Crystal record: BaPdNiSi (R3m)

This crystal was built from BaPdNiGa (R3m) by replacing Ga by Si.

How was it computed?
Structure relaxed by r2SCAN in a DFT program. Relaxed separately: the hybrid HSE06.

Computing times, on virtual CPUs of a shared Intel Xeon server
Method | k-points | One run
r2SCAN | 10×10×10 | 89 s on 1 CPU
r2SCAN+rVV10 | 10×10×10 | 57 s on 1 CPU
HSE06 | 8×8×8 | 59 s on 4 CPUs
One run is the wall time to compute the 4-atom cell from scratch, at fixed geometry with those k-points, plus any analysis of its bands, orbitals and charges, which differs between methods.

The properties listed below are for a state with no moment on Ni. The plasma energy is the unscreened one, from the bands' slopes on the Fermi surface, which was sampled on a fine grid of its own, and not on the k-mesh. It is not the plasmon's energy, which is shifted by transitions between bands. Among metals that have been measured, Drude fits to optical data mostly come within 10% of such values for simple and noble metals. They are up to about 40% lower for transition metals and their compounds, and lower still for strongly correlated ones. The mean over directions is a root mean square, and can be far from the value in any one direction: here the values in the basal plane and along c differ by a factor of up to 3.5. The resistivity is only the part that phonons cause in a perfect, ordered crystal, by the Boltzmann equation with harmonic phonons and no thermal expansion. In tests, half of 74 compounds measured 1.1 to 2 times r2SCAN's value, or 1.2 to 2.1 times PBEsol's, in part from their defects. A quarter measured more, carbides often several times as much, and a few about a third less than was computed. The mean over directions is the inverse of the mean conductivity, and is near a polycrystal's value. HSE06 tends to make a metal's bands too wide and its moments too large, so a GGA is often nearer to measurement.

Where are the atoms?
data_BaPdNiSi
_symmetry_space_group_name_H-M 'R3m'
_symmetry_Int_Tables_number 160
_cell_length_a 4.17
_cell_length_b 4.17
_cell_length_c 16.924
_cell_angle_alpha 90
_cell_angle_beta 90
_cell_angle_gamma 120
loop_
_atom_site_label
_atom_site_fract_x
_atom_site_fract_y
_atom_site_fract_z
Ni1 0 0 0.1901
Si1 0 0 0.5042
Pd1 0 0 0.8057
Ba1 0 0 0.9987

What does the calculation predict?
Property | r2SCAN | HSE06
Formation energy (eV/atom) | −0.554 | −0.589
Volume per atom (Å³) | 21.24 | 21.19
Resistivity from phonons at 300 K (mean over directions), in μΩ cm | 18.8 | n/a
Drude plasma energy (mean over directions), in eV | 5.45 | n/a

It has no band gap in r2SCAN. It has none in HSE06 either.

What is known of its stability?
At 0 K, r2SCAN finds no imaginary vibration in a supercell of 256 atoms.